Crystal record: Co3SnP4O16 (Pm)

The starting structure is Materials Project mp-775131.

VASP relaxed the atoms and the lattice in PBE+U, with PBE PAW potentials (O, P, Co, Sn_d), a 520 eV cutoff, Gaussian smearing of 0.05 eV, U = 3.32 eV on Co d and 5×4×2 k-points along the computed cell's own vectors. r2SCAN was run once at that geometry, with no U, from the same starting spins. The spins are collinear and spin–orbit coupling is left out, so no moment has an orbital part. An atom's moment is the part within a sphere round it, so the atoms' moments needn't add up to the cell's. In a test, such moments on V to Ni lay typically 0.2 to 0.4 μB from measured ordered moments. In a test, a search of spin orders like the one below ended with antiparallel spins for three in four known antiferromagnets, and with parallel ones for seven in eight ferromagnets.

Computing times, on virtual CPUs of a shared server
Method | k-points | Work | Runs | Total CPU time
PBE+U (VASP) | 5×4×2 | 1 cell of 24 atoms, relaxed | 20 | 25 h
r2SCAN (VASP) | 5×4×2 | 1 cell of 24 atoms, fixed geometry | 1 | 89 min
A total includes any relaxation, mostly from another method's geometry, and further runs for band edges, spin states, other properties or references, whose cells and meshes can differ.

The PBE+U formation energy is against the pure elements, each relaxed by the same method but with no U on Co. It includes the fitted corrections of Wang et al. (2021) that the Materials Project uses: −0.687 eV for each O and −1.638 eV for each Co. In a test on known compounds, such values lay typically 0.05 eV per atom from measured enthalpies, and over 0.18 in one case of ten. It doesn't show whether the crystal is stable against other compounds.

The crystal is monoclinic (Pm). Its 24-atom cell in extended XYZ format, in Å:
24
Lattice="4.9127 0 0.0062 0 5.9586 0 -0.0589 0 9.8381" pbc="T T T"
O 0.833 0 5.455
O 1.269 1.213 3.26
O 1.269 4.746 3.26
O 0.997 2.979 6.053
O 1.453 2.979 1.253
O 1.042 1.197 8.288
O 1.042 4.761 8.288
O 1.692 0 0.673
O 3.163 2.979 9.303
O 3.699 4.192 1.669
O 3.699 1.767 1.669
O 3.3 0 8.679
O 3.935 0 3.713
O 3.661 4.195 6.474
O 3.661 1.763 6.474
O 4.155 2.979 4.267
P 0.55 0 3.929
P 1.796 0 8.995
P 2.977 2.979 0.962
P 4.426 2.979 5.78
Co 0.207 2.979 2.62
Co 2.13 2.979 7.645
Co 2.707 0 2.3
Sn 4.582 0 7.123

Spin moments in μB, in the same order of atoms:
PBE+U: 0.03 0.04 0.04 0.02 −0.20 0.03 0.03 0.12 0.00 −0.02 −0.02 0.00 0.18 0.01 0.01 −0.12 0.00 0.01 0.00 0.00 −3.09 2.76 3.12 0.00
r2SCAN: 0.02 0.03 0.03 0.05 −0.22 0.04 0.04 0.12 0.03 −0.04 −0.04 0.00 0.18 0.02 0.02 −0.13 0.00 0.01 0.00 0.00 −3.06 2.80 3.05 0.00

Property | Method and value
Net spin moment of the 24-atom cell | PBE+U gives 3.00 μB, r2SCAN gives 3.00 μB
Formation energy | PBE+U gives −2.198 eV/atom
Volume | PBE+U gives 12.00 Å³ per atom

In PBE+U the state given has antiparallel spins that don't cancel, and a gap at the computed k-points. Its spins started with sizes of 4 μB on Co. The crystal was first relaxed from a start with parallel spins, and two other patterns of signs were then tried at that geometry. The lower lay 6 meV per atom of Co below the first state, so it was relaxed in its turn and is the one given. The first had parallel spins, with a net moment of 11.00 μB for this cell. So small a difference leaves the true order open. The relaxation kept the symmetry of the atoms and their starting spins. Any distortions of under 0.02 Å were then averaged out.